Computed properties of SrNbAsS6 (P312)

SrNbAsS6 was built from SrNbSbS6 (P312; itself made from PbSb2O6 by substitution) by replacing Sb by As.

How was it computed?
VASP relaxed the cell in LDA, with PBE PAW potentials (S, As, Sr_sv, Nb_sv), a 450 eV cutoff, Gaussian smearing of 0.1 eV. That geometry also served for r2SCAN (our DFT code). A copy was also relaxed with the machine-learned potential SevenNet-0.

Computing times, on virtual CPUs of a shared Intel Xeon (Granite Rapids) server
Method | k-points | One run
LDA (VASP) | 6×6×6 | not given
r2SCAN (our DFT code) | 6×6×6 | 58 s on 1 CPU
SevenNet-0 | n/a | under 1 s on 1 CPU
One run is the wall time to compute the 9-atom cell from scratch, at fixed geometry with those k-points, plus any analysis of its bands, orbitals and charges, which differs between methods.

The density of states is a broadened average over interpolated bands, and can be 20% or more from the value at the Fermi level itself. The orbitals' densities at the program's own Fermi level add up to more than the LDA density of states. Two such values in three are over 10% too low, and some by half. The formation energy's elemental references include the S8 molecule.

Where are the atoms?
The crystal is trigonal (P312). Its primitive cell in extended XYZ format, in Å:
9
Lattice="0 5.4445 3.1434 0 -5.4445 3.1434 5.9986 0 0" pbc="T T T"
S 4.399 3.657 2.47
S 4.399 1.477 5.075
S 4.399 0.31 1.885
S 1.6 0.31 4.402
S 1.6 1.477 1.211
S 1.6 3.657 3.817
Sr 0 -1.815 3.143
Nb 2.999 1.815 3.143
As 2.999 0 0

What is known of its stability?
At 0 K, SevenNet-0 finds it unstable, with imaginary vibration at the zone centre (down to 66i cm⁻¹).

What does the calculation predict?
Formation energy (eV/atom): LDA gives −0.828, SevenNet-0 gives −0.756
Volume per atom (Å³): LDA gives 22.81, SevenNet-0 gives 24.92
Bulk modulus (GPa): SevenNet-0 gives 41
Density of states at E_F (states/eV per atom): LDA gives 0.26, r2SCAN gives 0.18

It has no band gap in LDA, and the states at the Fermi level are mainly S p.